Relaxed structures: BaSiSe3

In BaSiSe3, every Se atom was replaced by S or Te. Each began in the structure of BaSiSe3, and the atoms and the lattice relaxed within its symmetry.

BaSiSe3 (C2/m), relaxed in PBEsol:
{"group": "C2/m", "cell": {"a": 11.118, "b": 9.349, "c": 5.336, "beta": 93.0}, "sites": [["Ba", "4i", 0.1788, 0, 0.7565], ["Se", "4i", 0.1089, 0.5, 0.7777], ["Se", "8j", 0.1269, 0.2059, 0.2428], ["Si", "4g", 0, 0.3356, 0]]}

BaSiS3 (C2/m), relaxed in PBEsol:
{"group": "C2/m", "cell": {"a": 10.754, "b": 8.925, "c": 5.058, "beta": 91.99}, "sites": [["Ba", "4i", 0.185, 0, 0.7424], ["S", "4i", 0.1054, 0.5, 0.7816], ["S", "8j", 0.1216, 0.208, 0.2347], ["Si", "4g", 0, 0.3358, 0]]}

BaSiTe3 (C2/m), unstable to distortion according to a learned potential, relaxed in PBEsol:
{"group": "C2/m", "cell": {"a": 12.045, "b": 10.116, "c": 5.603, "beta": 93.12}, "sites": [["Ba", "4i", 0.1786, 0, 0.7687], ["Si", "4g", 0, 0.3352, 0], ["Te", "4i", 0.1122, 0.5, 0.7659], ["Te", "8j", 0.1353, 0.2087, 0.2564]]}

BaSiTe3 (C2/m), unstable to distortion according to a learned potential, relaxed in r2SCAN:
{"group": "C2/m", "cell": {"a": 12.481, "b": 10.268, "c": 5.726, "beta": 93.68}, "sites": [["Ba", "4i", 0.1831, 0, 0.7681], ["Si", "4g", 0, 0.3353, 0], ["Te", "4i", 0.1068, 0.5, 0.7738], ["Te", "8j", 0.1311, 0.209, 0.2485]]}

BaSiS3 (C2/m), held on the lattice of BaSiSe3, relaxed in HSE06:
{"group": "C2/m", "cell": {"a": 11.524, "b": 9.414, "c": 5.444, "beta": 94.35}, "sites": [["Ba", "4i", 0.1946, 0, 0.7793], ["S", "4i", 0.092, 0.5, 0.7964], ["S", "8j", 0.1213, 0.2194, 0.2132], ["Si", "4g", 0, 0.3402, 0]]}

BaSiS3 (C2/m), held on the lattice of BaSiSe3, relaxed in PBEsol:
{"group": "C2/m", "cell": {"a": 11.119, "b": 9.349, "c": 5.336, "beta": 93.0}, "sites": [["Ba", "4i", 0.1892, 0, 0.7626], ["S", "4i", 0.1001, 0.5, 0.7954], ["S", "8j", 0.1215, 0.2146, 0.2204], ["Si", "4g", 0, 0.3384, 0]]}

BaSiS3 (C2/m), held on the lattice of BaSiSe3, relaxed in r2SCAN:
{"group": "C2/m", "cell": {"a": 11.451, "b": 9.453, "c": 5.402, "beta": 93.33}, "sites": [["Ba", "4i", 0.1922, 0, 0.7649], ["S", "4i", 0.0959, 0.5, 0.7975], ["S", "8j", 0.1191, 0.2182, 0.2165], ["Si", "4g", 0, 0.3397, 0]]}
